Magnetic moments of Cd2MnFeF10 (P21/c)

The starting structure is that of CdMnF5 (P21/c), with the Mn on one of its sites replaced by Fe.

Method
VASP relaxed the atoms and the lattice in PBE+U, with PBE PAW potentials (F, Mn_pv, Fe_pv, Cd), a 520 eV cutoff, Gaussian smearing of 0.05 eV, U = 3.9 eV on Mn d, U = 5.3 eV on Fe d and 3×4×3 k-points along the computed cell's own vectors. r2SCAN was run once at that geometry, with no U, from the same starting spins. The spins are collinear and spin–orbit coupling is left out, so no moment has an orbital part. An atom's moment is the part within a sphere round it, so the atoms' moments needn't add up to the cell's. In a test, such moments on V to Ni lay typically 0.2 to 0.4 μB from measured ordered moments. In a test, a search of spin orders like the one below ended with antiparallel spins for three in four known antiferromagnets, and with parallel ones for seven in eight ferromagnets.

Computing times, on virtual CPUs of a shared Intel Xeon server
Method | k-points | Work | Runs | Total CPU time
PBE+U (VASP) | 3×4×3 | 1 cell of 28 atoms, relaxed | 6 | 6.3 h
r2SCAN (VASP) | 3×4×3 | 1 cell of 28 atoms, fixed geometry | 1 | 3 h
A total includes any relaxation, mostly from another method's geometry, and further runs for band edges, spin states, other properties or references, whose cells and meshes can differ.

The PBE+U formation energy is against the pure elements, each relaxed by the same method but with no U on Mn or Fe. It includes the fitted corrections of Wang et al. (2021) that the Materials Project uses: −0.462 eV for each F, −1.668 eV for each Mn and −2.256 eV for each Fe. In a test on known compounds, such values lay typically 0.05 eV per atom from measured enthalpies, and over 0.18 in one case of ten. It doesn't show whether the crystal is stable against other compounds.

Results
Property | Method and value
Net spin moment of the 28-atom cell | PBE+U gives 0.00 μB, r2SCAN gives 0.00 μB
Formation energy | PBE+U gives −2.621 eV/atom
Volume | PBE+U gives 14.86 Å³ per atom

In PBE+U the state given has antiparallel spins that cancel, and a gap at the computed k-points. Its spins started with sizes of 5 μB on Mn and 5 μB on Fe. The crystal was first relaxed from a start with parallel spins, and two other patterns of signs were then tried at that geometry. The lower lay 25 meV per atom of Fe or Mn below the first state, so it was relaxed in its turn and is the one given. The first had parallel spins, with a net moment of 18.00 μB for this cell. An order that wasn't tried may lie lower. The relaxation kept the symmetry of the atoms and their starting spins. Any distortions of under 0.02 Å were then averaged out.

Structure
The crystal is monoclinic (P21/c). Its 28-atom cell in extended XYZ format, in Å:
28
Lattice="7.8914 0 -0.0178 0 6.4689 0 -3.9021 0 8.1609" pbc="T T T"
F 0.259 4.574 0.12
F -1.692 5.13 4.2
F 3.89 3.805 4.022
F 1.939 5.899 8.103
F -0.304 4.543 8.007
F 3.73 1.895 8.023
F 1.647 5.161 3.926
F -0.086 0.138 1.861
F 2.01 3.422 5.979
F 4.076 6.331 6.282
F 2.342 1.308 4.217
F 0.099 2.664 4.121
F -2.037 3.097 5.941
F 6.027 3.372 2.202
F 1.98 3.047 2.165
F 5.681 1.339 3.943
F 2.05 0.57 0.04
F 3.961 6.281 1.898
F 4.293 1.926 0.136
F 0.029 0.188 6.245
Mn -1.951 3.234 4.08
Mn 0 0 0
Fe 3.946 0 -0.009
Fe 1.995 3.234 4.072
Cd 5.901 3.521 -0.009
Cd 0.04 0.287 4.071
Cd 3.95 6.182 4.072
Cd -1.911 2.948 8.152

Spin moments in μB, in the same order of atoms:
PBE+U: 0.01 −0.01 −0.03 0.03 0.07 0.01 −0.07 0.00 −0.08 0.00 −0.07 −0.03 0.00 0.00 −0.08 −0.01 0.03 0.08 0.07 0.08 3.83 −3.83 4.42 −4.42 −0.01 0.01 0.01 −0.01
r2SCAN: −0.01 0.01 −0.04 0.04 0.09 −0.01 −0.09 −0.02 −0.10 −0.02 −0.09 −0.04 0.02 0.02 −0.10 0.01 0.04 0.10 0.09 0.10 3.74 −3.74 4.28 −4.28 −0.01 0.01 0.01 −0.01